SrMgAu5 (I-4m2)

The starting structure is a calculated one, made by putting other elements into a structure from the Materials Project or the Crystallography Open Database and relaxing it with the learned potential PET-OMat.

Structure relaxed by r2SCAN in our DFT code. Relaxed separately: PBEsol (our DFT code) and the machine-learned potential PET-MAD-S 1.6.

Computing times, on virtual CPUs of a shared AMD EPYC server
Method | k-points | One run
r2SCAN (our DFT code) | 8×8×8 | 1.7 min on 1 CPU
PBEsol (our DFT code) | 8×8×8 | 73 s on 1 CPU
OFR2 (VASP) | 8×8×8 | not given
r2SCAN+D4 (our DFT code) | 8×8×8 | 2.3 min on 1 CPU
HSE06 (our DFT code) | 7×7×7 | 69 s on 8 CPUs
PET-MAD-S 1.6 | n/a | under 1 s on 1 CPU
One run is the wall time to compute the 7-atom cell from scratch, at fixed geometry with those k-points, plus any analysis of its bands, orbitals and charges, which differs between methods.

The resistivity is only the part that phonons cause in a perfect, ordered crystal, by the Boltzmann equation with harmonic phonons and no thermal expansion. In tests, half of 74 compounds measured 1.1 to 2 times r2SCAN's value, or 1.2 to 2.1 times PBEsol's, in part from their defects. A quarter measured more, carbides often several times as much, and a few about a third less than was computed. Spin-orbit coupling is left out, and can matter with Au: in tests with Ta, W, Re, Ir and Pt, leaving it out put the resistivity 4 to 36% low. The mean over directions is the inverse of the mean conductivity, and is near a polycrystal's value.

The crystal is tetragonal (I-4m2). Its primitive cell in POSCAR format:
SrMgAu5
1.0
-3.6141 3.6141 2.7044
3.6141 -3.6141 2.7044
3.6141 3.6141 -2.7044
Mg Sr Au
1 1 5
Direct
0.75 0.25 0.5
0 0 0
0.25 0.75 0.5
0.304 0.304 0.608
0.696 0.304 0
0.696 0.696 0.392
0.304 0.696 0

At 0 K, r2SCAN finds no imaginary vibration in a supercell of 56 atoms.

Method | Formation energy (eV/atom) | Volume per atom (Å³) | Resistivity from phonons at 300 K (mean over directions), in μΩ cm | Bulk modulus (GPa)
r2SCAN | −0.578 | 20.19 | 22.9 | n/a
PBEsol | −0.534 | 19.61 | 18.3 | 101
PET-MAD-S 1.6 | −0.566 | 20.31 | n/a | 86

It has no band gap in r2SCAN. It has none in HSE06 either.